Relaxed structures: Bi

The crystal structure of Bi was changed from R-3m to P21/m, Cmce or hcp. The composition was held, and the atoms and the lattice relaxed within each structure's symmetry.

Bi (R-3m), relaxed in AM05 (Quantum ESPRESSO):
{"group": "R-3m", "cell": {"a": 4.53, "c": 11.759}, "sites": [["Bi", "6c", 0, 0, 0.2357]]}

Bi (Cmce), unstable to distortion according to a learned potential, relaxed in PBE (VASP):
{"group": "Cmce", "cell": {"a": 11.565, "b": 6.8, "c": 6.635}, "sites": [["Bi", "8d", 0.2044, 0, 0], ["Bi", "8f", 0, 0.1872, 0.3422]]}

Bi (P63/mmc), unstable to distortion according to a learned potential, relaxed in AM05 (Quantum ESPRESSO):
{"group": "P6_3/mmc", "cell": {"a": 3.435, "c": 5.913}, "sites": [["Bi", "2c", "1/3", "2/3", 0.25]]}
